Relaxed structures: Zr2S2SeTe

In Zr2S2SeTe, every Zr atom was replaced by Ti or Mo. Each began in the structure of Zr2S2SeTe, and the atoms and the lattice relaxed within its symmetry.

Zr2S2SeTe (P3m1), relaxed in r2SCAN+rVV10 (our DFT code):
{"group": "P3m1", "cell": {"a": 3.768, "c": 12.419}, "sites": [["S", "1a", 0, 0, 0.8927], ["S", "1c", "2/3", "1/3", 0.1186], ["Se", "1a", 0, 0, 0.3609], ["Te", "1c", "2/3", "1/3", 0.6379], ["Zr", "1b", "1/3", "2/3", 0.0058], ["Zr", "1b", "1/3", "2/3", 0.484]]}

Zr2S2SeTe (P3m1), relaxed in BEEF-vdW (VASP):
{"group": "P3m1", "cell": {"a": 3.778, "c": 13.332}, "sites": [["S", "1a", 0, 0, 0.8995], ["S", "1c", "2/3", "1/3", 0.1117], ["Se", "1a", 0, 0, 0.3679], ["Te", "1c", "2/3", "1/3", 0.6308], ["Zr", "1b", "1/3", "2/3", 0.0057], ["Zr", "1b", "1/3", "2/3", 0.4843]]}

Ti2S2SeTe (P3m1), relaxed in r2SCAN+rVV10 (our DFT code):
{"group": "P3m1", "cell": {"a": 3.518, "c": 12.215}, "sites": [["S", "1a", 0, 0, 0.8954], ["S", "1c", "2/3", "1/3", 0.1194], ["Se", "1a", 0, 0, 0.3615], ["Te", "1c", "2/3", "1/3", 0.635], ["Ti", "1b", "1/3", "2/3", 0.0075], ["Ti", "1b", "1/3", "2/3", 0.4811]]}

Ti2S2SeTe (P3m1), relaxed in rVV10 (our DFT code):
{"group": "P3m1", "cell": {"a": 3.551, "c": 12.214}, "sites": [["S", "1a", 0, 0, 0.894], ["S", "1c", "2/3", "1/3", 0.1207], ["Se", "1a", 0, 0, 0.359], ["Te", "1c", "2/3", "1/3", 0.638], ["Ti", "1b", "1/3", "2/3", 0.0074], ["Ti", "1b", "1/3", "2/3", 0.4809]]}

Ti2S2SeTe (P3m1), relaxed in LDA (VASP):
{"group": "P3m1", "cell": {"a": 3.416, "c": 11.734}, "sites": [["S", "1a", 0, 0, 0.8889], ["S", "1c", "2/3", "1/3", 0.1257], ["Se", "1a", 0, 0, 0.3538], ["Te", "1c", "2/3", "1/3", 0.6433], ["Ti", "1b", "1/3", "2/3", 0.0071], ["Ti", "1b", "1/3", "2/3", 0.4812]]}

Ti2S2SeTe (P3m1), relaxed in BEEF-vdW (VASP):
{"group": "P3m1", "cell": {"a": 3.538, "c": 12.9}, "sites": [["S", "1a", 0, 0, 0.8992], ["S", "1c", "2/3", "1/3", 0.1128], ["Se", "1a", 0, 0, 0.3679], ["Te", "1c", "2/3", "1/3", 0.631], ["Ti", "1b", "1/3", "2/3", 0.0062], ["Ti", "1b", "1/3", "2/3", 0.4829]]}

Ti2S2SeTe (P3m1), relaxed in optB88-vdW (CP2K):
{"group": "P3m1", "cell": {"a": 3.537, "c": 12.257}, "sites": [["S", "1a", 0, 0, 0.8958], ["S", "1c", "2/3", "1/3", 0.1199], ["Se", "1a", 0, 0, 0.3597], ["Te", "1c", "2/3", "1/3", 0.6362], ["Ti", "1b", "1/3", "2/3", 0.0079], ["Ti", "1b", "1/3", "2/3", 0.4805]]}

Mo2S2SeTe (P3m1), unstable to distortion according to a learned potential, relaxed in r2SCAN+rVV10 (our DFT code):
{"group": "P3m1", "cell": {"a": 3.321, "c": 12.735}, "sites": [["Mo", "1b", "1/3", "2/3", 0.0086], ["Mo", "1b", "1/3", "2/3", 0.4829], ["S", "1a", 0, 0, 0.891], ["S", "1c", "2/3", "1/3", 0.1259], ["Se", "1a", 0, 0, 0.3546], ["Te", "1c", "2/3", "1/3", 0.637]]}

Mo2S2SeTe (P3m1), unstable to distortion according to a learned potential, relaxed in rVV10 (our DFT code):
{"group": "P3m1", "cell": {"a": 3.373, "c": 12.737}, "sites": [["Mo", "1b", "1/3", "2/3", 0.0082], ["Mo", "1b", "1/3", "2/3", 0.4832], ["S", "1a", 0, 0, 0.8892], ["S", "1c", "2/3", "1/3", 0.1269], ["Se", "1a", 0, 0, 0.3524], ["Te", "1c", "2/3", "1/3", 0.6401]]}

Mo2S2SeTe (P3m1), unstable to distortion according to a learned potential, relaxed in LDA (VASP):
{"group": "P3m1", "cell": {"a": 3.258, "c": 12.362}, "sites": [["Mo", "1b", "1/3", "2/3", 0.0111], ["Mo", "1b", "1/3", "2/3", 0.48], ["S", "1a", 0, 0, 0.8892], ["S", "1c", "2/3", "1/3", 0.1329], ["Se", "1a", 0, 0, 0.3471], ["Te", "1c", "2/3", "1/3", 0.6397]]}

Mo2S2SeTe (P3m1), unstable to distortion according to a learned potential, relaxed in optB88-vdW (CP2K):
{"group": "P3m1", "cell": {"a": 3.367, "c": 12.752}, "sites": [["Mo", "1b", "1/3", "2/3", 0.0086], ["Mo", "1b", "1/3", "2/3", 0.4825], ["S", "1a", 0, 0, 0.891], ["S", "1c", "2/3", "1/3", 0.1258], ["Se", "1a", 0, 0, 0.353], ["Te", "1c", "2/3", "1/3", 0.6391]]}

Ti2S2SeTe (P3m1), held on the lattice of Zr2S2SeTe, relaxed in r2SCAN+rVV10 (our DFT code):
{"group": "P3m1", "cell": {"a": 3.768, "c": 12.421}, "sites": [["S", "1a", 0, 0, 0.9061], ["S", "1c", "2/3", "1/3", 0.1088], ["Se", "1a", 0, 0, 0.3726], ["Te", "1c", "2/3", "1/3", 0.6249], ["Ti", "1b", "1/3", "2/3", 0.0074], ["Ti", "1b", "1/3", "2/3", 0.4802]]}

Ti2S2SeTe (P3m1), held on the lattice of Zr2S2SeTe, relaxed in rVV10 (our DFT code):
{"group": "P3m1", "cell": {"a": 3.786, "c": 12.428}, "sites": [["S", "1a", 0, 0, 0.9038], ["S", "1c", "2/3", "1/3", 0.1109], ["Se", "1a", 0, 0, 0.3697], ["Te", "1c", "2/3", "1/3", 0.6285], ["Ti", "1b", "1/3", "2/3", 0.0073], ["Ti", "1b", "1/3", "2/3", 0.4798]]}

Ti2S2SeTe (P3m1), held on the lattice of Zr2S2SeTe, relaxed in LDA (VASP):
{"group": "P3m1", "cell": {"a": 3.666, "c": 12.029}, "sites": [["S", "1a", 0, 0, 0.901], ["S", "1c", "2/3", "1/3", 0.1136], ["Se", "1a", 0, 0, 0.3674], ["Te", "1c", "2/3", "1/3", 0.6309], ["Ti", "1b", "1/3", "2/3", 0.0072], ["Ti", "1b", "1/3", "2/3", 0.48]]}

Ti2S2SeTe (P3m1), held on the lattice of Zr2S2SeTe, relaxed in optB88-vdW (CP2K):
{"group": "P3m1", "cell": {"a": 3.763, "c": 12.476}, "sites": [["S", "1a", 0, 0, 0.9066], ["S", "1c", "2/3", "1/3", 0.1118], ["Se", "1a", 0, 0, 0.3685], ["Te", "1c", "2/3", "1/3", 0.6257], ["Ti", "1b", "1/3", "2/3", 0.0092], ["Ti", "1b", "1/3", "2/3", 0.4782]]}
